Relaxed structures: S

In pure S, one S atom in 27 (site 2 of 2) was replaced by Li or Co. All runs used one cell of 27 atoms, in which the atoms and the lattice relaxed.

S (P32), relaxed in r2SCAN+D3(BJ):
{"group": "P3_2", "cell": {"a": 7.558, "c": 4.367}, "sites": [["S", "3a", 0, 0.1124, 0.3336], ["S", "3a", 0.2331, 0.6862, 0.0928], ["S", "3a", 0.5467, 0.3133, 0.2403]]}

S (started in P32), relaxed in rVV10:
{"group": "P3_221", "cell": {"a": 7.516, "c": 4.429}, "sites": [["S", "3a", 0, 0.1152, "1/3"], ["S", "6c", 0.2303, 0.6859, 0.0955]]}

S (started in P32), relaxed in r2SCAN+rVV10:
{"group": "P3_221", "cell": {"a": 7.528, "c": 4.369}, "sites": [["S", "3a", 0, 0.1131, "1/3"], ["S", "6c", 0.233, 0.6872, 0.0935]]}

S (P32), relaxed in HSE06+D3(BJ):
{"group": "P3_2", "cell": {"a": 7.481, "c": 4.317}, "sites": [["S", "3a", 0, 0.1133, 0.3335], ["S", "3a", 0.2319, 0.6856, 0.0941], ["S", "3a", 0.5461, 0.3141, 0.2391]]}

Li substituting for S (site 2 of 2) in S (P32), 1 in 27, spin-polarized, relaxed in r2SCAN+D3(BJ):
27
Lattice="7.4918 0.0077 4.4341 -3.6692 6.5758 4.3153 -3.6856 -6.5933 4.324" pbc="T T T"
S -0.414 0.632 1.434
S 0.852 0.101 2.962
S -0.512 3.857 3.807
S -0.362 -0.755 4.408
S 2.958 2.203 4.925
S -0.706 -4.31 4.974
S 3.183 -1.393 5.153
S -0.11 5.36 5.22
S -0.48 0.697 5.859
S -3.219 2.969 6.338
S 0.647 -3.669 6.403
S 4.178 2.938 6.413
S -3.042 -2.56 6.511
S 0.997 4.385 6.639
S 4.516 -1.947 6.659
S 0.99 0.233 7.216
S 0.57 -5.153 7.832
S -3.157 1.503 7.798
S 4.295 1.472 7.873
S 3.608 -3.02 8.061
S -0.325 3.7 8.056
S 0.027 -0.803 8.72
S 3.602 5.713 8.784
S 3.019 2.155 9.342
Li 2.315 -1.882 9.989
S -0.249 0.625 10.214
S 1.095 0.012 11.656

Li substituting for S (site 2 of 2) in S (P32), 1 in 27, spin-polarized, relaxed in rVV10:
27
Lattice="7.4473 0.0175 4.5295 -3.6182 6.5652 4.3736 -3.6415 -6.5752 4.3649" pbc="T T T"
S -0.47 0.689 1.374
S 0.819 0.184 2.931
S -0.346 3.7 3.807
S -0.405 -0.75 4.385
S 2.934 -1.62 5.135
S -0.628 -4.253 5.19
S 2.864 2.212 5.173
S -0.355 5.306 5.216
S -0.501 0.677 5.902
S -2.949 -2.394 6.504
S -3.065 3.033 6.583
S 1.039 4.724 6.64
S 0.758 -3.733 6.689
S 4.379 -1.736 6.703
S 4.108 2.97 6.677
S 1.052 0.192 7.222
S -3.022 1.519 8.039
S 0.523 -5.225 8.137
S 3.796 -3.05 8.121
S 0 3.598 8.064
S 4.214 1.49 8.192
S 0.112 -0.861 8.782
S 3.573 5.718 8.877
S 3.021 2.262 9.713
Li 2.323 -2.01 9.97
S -0.149 0.636 10.28
S 1.176 0.01 11.773

Li substituting for S (site 2 of 2) in S (P32), 1 in 27, spin-polarized, relaxed in r2SCAN+rVV10:
27
Lattice="7.4679 0.0059 4.4359 -3.6606 6.5546 4.3198 -3.6737 -6.5701 4.3283" pbc="T T T"
S -0.421 0.633 1.434
S 0.853 0.107 2.962
S -0.501 3.834 3.808
S -0.355 -0.759 4.409
S 2.942 2.197 4.928
S -0.71 -4.296 4.977
S 3.185 -1.374 5.163
S -0.111 5.339 5.227
S -0.485 0.696 5.86
S -3.21 2.96 6.343
S 0.644 -3.65 6.407
S 4.166 2.928 6.418
S -3.016 -2.539 6.518
S 4.516 -1.954 6.665
S 0.987 4.357 6.651
S 0.984 0.238 7.223
S 0.568 -5.138 7.837
S -3.149 1.492 7.806
S 4.282 1.46 7.878
S 3.589 -3.02 8.063
S -0.344 3.69 8.07
S 0.014 -0.801 8.727
S 3.587 5.689 8.789
S 3.001 2.142 9.348
Li 2.312 -1.86 9.996
S -0.263 0.627 10.222
S 1.088 0.017 11.664

Li substituting for S (site 2 of 2) in S (P32), 1 in 27, spin-polarized, relaxed in HSE06+D3(BJ):
27
Lattice="7.4026 0.0044 4.3562 -3.6403 6.4795 4.2599 -3.6562 -6.5024 4.2773" pbc="T T T"
S -0.424 0.647 1.409
S 0.848 0.124 2.916
S -0.474 3.753 3.704
S -0.359 -0.745 4.335
S -0.714 -4.248 4.913
S 2.895 2.171 4.855
S 3.124 -1.385 5.082
S -0.194 5.249 5.111
S -0.486 0.691 5.781
S 0.628 -3.616 6.331
S -3.188 2.921 6.264
S 4.113 2.896 6.329
S -2.962 -2.447 6.376
S 0.957 4.35 6.531
S 4.47 -1.942 6.557
S 0.975 0.209 7.119
S 0.541 -5.096 7.742
S -3.134 1.459 7.706
S 4.223 1.43 7.762
S -0.333 3.629 7.936
S 3.573 -2.994 7.97
S -0.002 -0.821 8.597
S 3.541 5.631 8.647
S 2.953 2.115 9.214
Li 2.262 -1.85 9.931
S -0.288 0.608 10.059
S 1.057 0.015 11.489

Co substituting for S (site 2 of 2) in S (P32), 1 in 27, spin-polarized, relaxed in r2SCAN+D3(BJ):
27
Lattice="7.3611 0.1877 4.4803 -3.4715 6.7059 4.4014 -3.6788 -6.6889 4.2073" pbc="T T T"
S -0.489 0.636 1.523
S 0.791 0.145 3.05
S -0.448 3.97 4.012
S -0.377 -0.704 4.549
S -0.864 -4.274 4.831
S 2.96 2.486 4.971
S 3.1 -1.313 5.156
S -0.073 5.533 5.319
S -0.397 0.733 6.015
S 0.495 -3.608 6.24
S -2.984 3.112 6.349
S -3.307 -2.248 6.41
S 4.273 3.281 6.388
S 1.185 4.745 6.728
S 4.243 -1.783 6.791
S 1.225 0.409 7.233
S 0.428 -5.062 7.714
S 3.193 -3.211 7.83
S -3.072 1.642 7.794
S 4.413 1.796 7.889
S -0.05 3.92 8.15
S 0.507 -0.757 8.791
S 3.54 6.003 9.026
S 3.16 2.503 9.338
Co 2.292 -2.164 9.554
S 0.087 0.747 10.291
S 1.201 0.084 11.848

Co substituting for S (site 2 of 2) in S (P32), 1 in 27, spin-polarized, relaxed in rVV10 (doubtful):
27
Lattice="7.3273 0.1963 4.5867 -3.4298 6.6988 4.4768 -3.621 -6.6391 4.2252" pbc="T T T"
S -0.551 0.733 1.427
S 0.763 0.279 2.973
S -0.384 3.707 4.108
S -0.376 -0.772 4.433
S -0.671 -4.28 5.099
S 2.875 -1.483 5.106
S 2.851 2.606 5.258
S -0.378 5.457 5.284
S -0.476 0.557 6.032
S -3.393 -2.408 6.418
S 0.744 -3.673 6.553
S -2.791 3.16 6.632
S 4.24 -1.43 6.719
S 4.132 3.522 6.719
S 1.114 5.16 6.686
S 1.255 0.354 7.182
S 0.466 -5.019 8.138
S 3.66 -2.835 8.114
S -2.87 1.638 8.07
S 4.305 1.872 8.209
S 0.247 3.926 8.154
S 0.663 -0.99 8.742
S 3.489 6.045 9.122
Co 2.213 -2.363 9.674
S 3.189 2.565 9.759
S 0.21 0.669 10.24
S 1.239 0.258 11.917

Co substituting for S (site 2 of 2) in S (P32), 1 in 27, spin-polarized, relaxed in r2SCAN+rVV10:
27
Lattice="7.3477 0.1909 4.4875 -3.458 6.6887 4.4021 -3.6696 -6.6721 4.2045" pbc="T T T"
S -0.489 0.64 1.514
S 0.797 0.158 3.042
S -0.451 3.958 4.017
S -0.365 -0.704 4.542
S -0.863 -4.264 4.838
S 2.954 2.48 4.978
S 3.097 -1.294 5.166
S -0.06 5.52 5.325
S -0.395 0.733 6.011
S 0.502 -3.595 6.245
S -3.291 -2.25 6.411
S -2.976 3.109 6.353
S 4.268 3.276 6.398
S 1.187 4.717 6.737
S 4.25 -1.769 6.796
S 1.229 0.419 7.233
S 0.437 -5.052 7.719
S 3.199 -3.2 7.836
S -3.056 1.636 7.799
S 4.411 1.791 7.901
S -0.063 3.911 8.161
S 0.509 -0.754 8.79
S 3.543 5.987 9.029
S 3.153 2.498 9.35
Co 2.295 -2.153 9.56
S 0.084 0.748 10.289
S 1.208 0.086 11.842

Co substituting for S (site 2 of 2) in S (P32), 1 in 27, spin-polarized, relaxed in HSE06+D3(BJ):
27
Lattice="7.3064 0.1531 4.4496 -3.4389 6.5804 4.3136 -3.6224 -6.5884 4.1783" pbc="T T T"
S -0.46 0.635 1.491
S 0.803 0.118 3.008
S -0.413 3.892 3.924
S -0.38 -0.708 4.484
S -0.833 -4.223 4.829
S 2.919 2.414 4.94
S 3.072 -1.328 5.101
S -0.098 5.432 5.237
S -0.385 0.736 5.927
S 0.533 -3.575 6.222
S -3.153 -2.182 6.341
S -2.97 3.038 6.277
S 4.203 3.16 6.373
S 1.189 4.672 6.62
S 4.248 -1.778 6.704
S 1.21 0.365 7.141
S 0.463 -5.027 7.673
S 3.249 -3.243 7.719
S -3.017 1.574 7.715
S 4.368 1.694 7.828
S -0.016 3.799 8.016
S 0.442 -0.754 8.687
S 3.53 5.85 8.886
S 3.112 2.391 9.276
Co 2.361 -2.147 9.463
S 0.077 0.715 10.165
S 1.232 -0.004 11.679
